Trigonal RbInSe2 from first principles

This crystal was modelled from NaInSe2 (R-3m) by replacing Na by Rb.

Method
Structure relaxed by PBEsol in the program VASP. Also run on that structure: the hybrid HSE06@PBE (GPAW) and mBJ (VASP). Relaxed separately: the machine-learned potential PET-OMAD-S.

Computing times, on virtual CPUs of a shared Intel Xeon server
Method | k-points | One run
PBEsol (VASP) | 9×9×9 | not given
mBJ (VASP) | 9×9×9 | not given
HSE06@PBE (GPAW) | 5×5×5 | 11 min on 2 CPUs
PET-OMAD-S | n/a | under 1 s on 1 CPU
One run is the wall time to compute the 4-atom cell from scratch, at fixed geometry with those k-points, plus any analysis of its bands, orbitals and charges, which differs between methods.

Structure
The crystal is trigonal (R-3m). Its primitive cell in fractional coordinates:
a, b, c = 4.082, 4.082, 8.185 Å; α, β, γ = 90°, 104.44°, 120°
Rb 0 0.5 0.5
Se 0.46 0.73 0.1899
Se 0.54 0.27 0.8101
In 0 0 0

Rb has 6 Se at 3.39 Å; In has 6 Se at 2.79 Å.

Properties
Property | Method and value
Band gap (eV) | PBEsol gives 1.04, HSE06@PBE gives 1.86, mBJ gives 2.39
Formation energy (eV/atom) | PBEsol gives −0.828, PET-OMAD-S gives −0.828
Volume per atom (Å³) | PBEsol gives 28.28, PET-OMAD-S gives 28.22
Bulk modulus (GPa) | PBEsol gives 39, PET-OMAD-S gives 39
Harmonic-mean electron mass (m_e) | PBEsol gives 0.130
Harmonic-mean hole mass (m_e) | PBEsol gives 0.53, mBJ gives 0.70
Shear modulus (GPa) | PBEsol gives 19, PET-OMAD-S gives 18
Debye temperature from elasticity (K) | PBEsol gives 208, PET-OMAD-S gives 200
Highest TO phonon at Γ (cm⁻¹) | PBEsol gives 185, PET-OMAD-S gives 184

In PBEsol the gap is indirect; the valence edge is mainly Se p; the conduction edge is mainly In s and Se s.

Experiment
A sample of this composition has been made, with a cell that fits C2/c (Huang et al., 2005).

Stability
At 0 K, PBEsol finds no imaginary vibration at the zone centre.